Computed properties of Cu2Ga2SSe3 (P1)

This crystal was built from Cu2B2SSe3 (C2) by rearranging the S and Se atoms into a pattern of space group P1, then replacing B by Ga.

VASP relaxed the cell in r2SCAN, with PBE PAW potentials (S, Cu, Ga_d, Se), a 520 eV cutoff, Gaussian smearing of 0.02 eV. That geometry also served for the hybrid HSE06 (VASP).

Computing times, on virtual CPUs of a shared AMD EPYC server
Method | k-points | One run
r2SCAN (VASP) | 4×4×4 | not given
r2SCAN (GPAW) | 4×4×4 | 27 min on 8 CPUs
HSE06 (VASP) | 3×3×2 | not given
One run is the wall time to compute the 16-atom cell from scratch, at fixed geometry with those k-points, plus any analysis of its bands, orbitals and charges, which differs between methods.

The formation energy's elemental references include the S8 molecule.

The crystal is triclinic (P1). Its primitive cell in POSCAR format:
Cu2Ga2SSe3
1.0
-6.1304 -2.7756 -0.1149
-3.5409 2.7641 -5.0115
2.5744 -5.5394 -4.9042
Ga S Se Cu
4 2 6 4
Direct
0.2783 0.4858 0.132
0.7687 0.9814 0.6386
0.7669 0.4917 0.8878
0.269 0.9866 0.3825
0.6426 0.3632 0.1269
0.6512 0.858 0.8836
0.1492 0.8603 0.6392
0.1413 0.8649 0.1286
0.6447 0.3629 0.6315
0.1405 0.3654 0.3827
0.1478 0.3567 0.8833
0.6486 0.8601 0.3777
0.2691 0.4859 0.6329
0.7558 0.0029 0.1185
0.7611 0.4793 0.3656
0.2965 0.9778 0.8857

Band gap (eV): r2SCAN gives 0.71, HSE06 gives 1.53
Formation energy (eV/atom): r2SCAN gives −0.608
Volume per atom (Å³): r2SCAN gives 20.99
Harmonic-mean electron mass (m_e): r2SCAN gives 0.102

In r2SCAN the gap is direct; the valence edge is mainly Cu d and Se p. PBEsol in the program Quantum ESPRESSO disagrees on the band gap, giving 0.28 eV.

The measured band gap is 1.87 eV (quoted by Lavrentyev et al., 2001; on samples of about this composition whose sites are disordered), while HSE06 gives 1.53 eV.

At 0 K, the machine-learned potential PET-OMat-S+D3(BJ) finds no imaginary vibration in a supercell of 64 atoms.